Crystal record: Sr3CaAu2P2 (Cm)

Sr3CaAu2P2 was derived from Ba2AuP (R3m) by replacing Ba by Sr, then replacing 25% of the Sr by Ca in an ordered pattern.

We optimised the atoms and lattice with plane-wave HSE06 in our DFT code, keeping the symmetry. We then ran G0W0@HSE06 (VASP) on the result. For comparison we relaxed it with r2SCAN (our DFT code).

Computing times, on virtual CPUs of a shared AMD EPYC server
Method | k-points | One run
HSE06 (our DFT code) | 4×2×4 | 1.7 min on 1 CPU
r2SCAN (our DFT code) | 6×4×6 | 2.1 min on 1 CPU
G0W0@HSE06 (VASP) | 2×1×2 | not given
evGW0@r2SCAN (VASP) | 2×1×2 | not given
One run is the wall time to compute the 8-atom cell from scratch, at fixed geometry with those k-points, plus any analysis of its bands, orbitals and charges, which differs between methods. Semilocal runs correct the energies, forces and stresses of HSE06 (our DFT code) for a coarse k-mesh, and a single run's time leaves them out.

The G0W0@HSE06 gap is rough, as its basis and k-mesh aren't fully converged. The formation energy's elemental references include orthorhombic P. The HSE06 k-mesh is coarse, which can put its gap about 0.05 eV off.

The crystal is monoclinic (Cm). Its primitive cell in fractional coordinates:
a, b, c = 4.391, 7.601, 7.894 Å; α, β, γ = 98.93°, 106.15°, 90°
P 0.1038 0.7038 0.2075
P 0.6033 0.1973 0.2066
Ca 0.0113 0.0036 0.0226
Sr 0.4989 0.5006 0.9979
Sr 0.7095 0.8999 0.4191
Sr 0.2076 0.4023 0.4152
Au 0.857 0.272 0.7139
Au 0.3633 0.8053 0.7267

Band gap (eV): HSE06 gives 1.03, G0W0@HSE06 gives 1.18, r2SCAN gives 0.59
Formation energy (eV/atom): HSE06 gives −0.905, r2SCAN gives −1.004
Volume per atom (Å³): HSE06 gives 31.22, r2SCAN gives 30.59
Bulk modulus (GPa): HSE06 gives 31, r2SCAN gives 34
Shear modulus (GPa): HSE06 gives 15, r2SCAN gives 17
Debye temperature from elasticity (K): HSE06 gives 184, r2SCAN gives 190

In HSE06 the gap is indirect. The self-consistent evGW0@r2SCAN in the program VASP gives a band gap of 1.11 eV.

At 0 K, PBEsol in our DFT code finds no imaginary vibration at the zone centre. Its HSE06 energy of mixing from Sr2AuP and Ca2AuP in the R3m structure is +6 meV/atom.